Relaxed structures: Ta2NbN3

Biaxial strain was applied to Ta2NbN3 in the (100) plane. Positive strain is tensile. Indices refer to the conventional cell of the ordered crystal (Pmc21). On the hexagonal axes of the simpler crystal in which Nb and Ta aren't told apart, (100) is of the type {0001}. The atoms and the rest of the lattice relaxed, so that the only stress is the imposed one.

Ta2NbN3 (Pmc21), +0.5% biaxial strain in the (100) plane, relaxed in PBE (VASP):
{"group": "Pmc2_1", "cell": {"a": 2.916, "b": 9.107, "c": 5.261}, "sites": [["N", "2a", 0, 0.0545, 0.6979], ["N", "2a", 0, 0.2487, 0.1099], ["N", "2a", 0, 0.445, 0.6923], ["Nb", "2b", 0.5, 0.4163, 0.9975], ["Ta", "2a", 0, 0.2502, 0.5001], ["Ta", "2b", 0.5, 0.0831, 0.0023]]}

Ta2NbN3 (Pmc21), +1% biaxial strain in the (100) plane, relaxed in PBE (VASP):
{"group": "Pmc2_1", "cell": {"a": 2.91, "b": 9.153, "c": 5.287}, "sites": [["N", "2a", 0, 0.0548, 0.6977], ["N", "2a", 0, 0.2486, 0.1106], ["N", "2a", 0, 0.4446, 0.6918], ["Nb", "2b", 0.5, 0.4162, 0.9974], ["Ta", "2a", 0, 0.2502, 0.5001], ["Ta", "2b", 0.5, 0.0831, 0.0024]]}

Ta2NbN3 (Pmc21), +1.5% biaxial strain in the (100) plane, relaxed in PBE (VASP):
{"group": "Pmc2_1", "cell": {"a": 2.904, "b": 9.198, "c": 5.314}, "sites": [["N", "2a", 0, 0.0551, 0.6975], ["N", "2a", 0, 0.2485, 0.1112], ["N", "2a", 0, 0.4442, 0.6914], ["Nb", "2b", 0.5, 0.4162, 0.9973], ["Ta", "2a", 0, 0.2501, 0.5001], ["Ta", "2b", 0.5, 0.0831, 0.0025]]}

Ta2NbN3 (Pmc21), +1.5% biaxial strain in the (100) plane, other dimensions held, relaxed in PBE (VASP):
{"group": "Pmc2_1", "cell": {"a": 2.923, "b": 9.198, "c": 5.314}, "sites": [["N", "2a", 0, 0.0551, 0.6975], ["N", "2a", 0, 0.2484, 0.1113], ["N", "2a", 0, 0.4442, 0.6913], ["Nb", "2b", 0.5, 0.4162, 0.9972], ["Ta", "2a", 0, 0.2501, 0.5001], ["Ta", "2b", 0.5, 0.0831, 0.0025]]}
